Relaxed structures: AlHf2NbO8

In AlHf2NbO8, every Al atom was replaced by Sc, Y or Lu. Each began in the structure of AlHf2NbO8, and the atoms and the lattice relaxed within its symmetry.

ScHf2NbO8 (I-4m2), unstable to distortion according to a learned potential, relaxed in PBEsol (GPAW):
{"group": "I-4m2", "cell": {"a": 6.823, "c": 6.59}, "sites": [["Hf", "2a", 0, 0, 0], ["Hf", "2c", 0, 0.5, 0.25], ["Nb", "2d", 0, 0.5, 0.75], ["O", "8i", 0, 0.197, 0.2868], ["O", "8i", 0, 0.3046, 0.937], ["Sc", "2b", 0, 0, 0.5]]}

ScHf2NbO8 (I-4m2), unstable to distortion according to a learned potential, relaxed in r2SCAN (VASP):
{"group": "I-4m2", "cell": {"a": 6.796, "c": 6.671}, "sites": [["Hf", "2a", 0, 0, 0], ["Hf", "2c", 0, 0.5, 0.25], ["Nb", "2d", 0, 0.5, 0.75], ["O", "8i", 0, 0.1989, 0.2877], ["O", "8i", 0, 0.3026, 0.9364], ["Sc", "2b", 0, 0, 0.5]]}

YHf2NbO8 (I-4m2), unstable to distortion according to a learned potential, relaxed in PBEsol (GPAW):
{"group": "I-4m2", "cell": {"a": 6.863, "c": 6.824}, "sites": [["Hf", "2a", 0, 0, 0], ["Hf", "2c", 0, 0.5, 0.25], ["Nb", "2d", 0, 0.5, 0.75], ["O", "8i", 0, 0.2, 0.27], ["O", "8i", 0, 0.3038, 0.9294], ["Y", "2b", 0, 0, 0.5]]}

YHf2NbO8 (I-4m2), unstable to distortion according to a learned potential, relaxed in r2SCAN (VASP):
{"group": "I-4m2", "cell": {"a": 6.837, "c": 6.907}, "sites": [["Hf", "2a", 0, 0, 0], ["Hf", "2c", 0, 0.5, 0.25], ["Nb", "2d", 0, 0.5, 0.75], ["O", "8i", 0, 0.2015, 0.2703], ["O", "8i", 0, 0.3022, 0.9293], ["Y", "2b", 0, 0, 0.5]]}

LuHf2NbO8 (I-4m2), unstable to distortion according to a learned potential, relaxed in PBEsol (GPAW):
{"group": "I-4m2", "cell": {"a": 6.864, "c": 6.741}, "sites": [["Hf", "2a", 0, 0, 0], ["Hf", "2c", 0, 0.5, 0.25], ["Lu", "2b", 0, 0, 0.5], ["Nb", "2d", 0, 0.5, 0.75], ["O", "8i", 0, 0.2002, 0.2756], ["O", "8i", 0, 0.3038, 0.9314]]}

LuHf2NbO8 (I-4m2), unstable to distortion according to a learned potential, relaxed in r2SCAN (VASP):
{"group": "I-4m2", "cell": {"a": 6.838, "c": 6.824}, "sites": [["Hf", "2a", 0, 0, 0], ["Hf", "2c", 0, 0.5, 0.25], ["Lu", "2b", 0, 0, 0.5], ["Nb", "2d", 0, 0.5, 0.75], ["O", "8i", 0, 0.2018, 0.2763], ["O", "8i", 0, 0.3019, 0.931]]}

ScHf2NbO8 (I-4m2), held on the lattice of AlHf2NbO8, relaxed in HSE06 (VASP):
{"group": "I-4m2", "cell": {"a": 6.702, "c": 6.377}, "sites": [["Hf", "2a", 0, 0, 0], ["Hf", "2c", 0, 0.5, 0.25], ["Nb", "2d", 0, 0.5, 0.75], ["O", "8i", 0, 0.1983, 0.287], ["O", "8i", 0, 0.3032, 0.9402], ["Sc", "2b", 0, 0, 0.5]]}

ScHf2NbO8 (I-4m2), held on the lattice of AlHf2NbO8, relaxed in PBEsol (GPAW):
{"group": "I-4m2", "cell": {"a": 6.741, "c": 6.356}, "sites": [["Hf", "2a", 0, 0, 0], ["Hf", "2c", 0, 0.5, 0.25], ["Nb", "2d", 0, 0.5, 0.75], ["O", "8i", 0, 0.1972, 0.2871], ["O", "8i", 0, 0.3042, 0.9406], ["Sc", "2b", 0, 0, 0.5]]}

ScHf2NbO8 (I-4m2), held on the lattice of AlHf2NbO8, relaxed in r2SCAN (VASP):
{"group": "I-4m2", "cell": {"a": 6.705, "c": 6.397}, "sites": [["Hf", "2a", 0, 0, 0], ["Hf", "2c", 0, 0.5, 0.25], ["Nb", "2d", 0, 0.5, 0.75], ["O", "8i", 0, 0.1986, 0.2872], ["O", "8i", 0, 0.3027, 0.9413], ["Sc", "2b", 0, 0, 0.5]]}
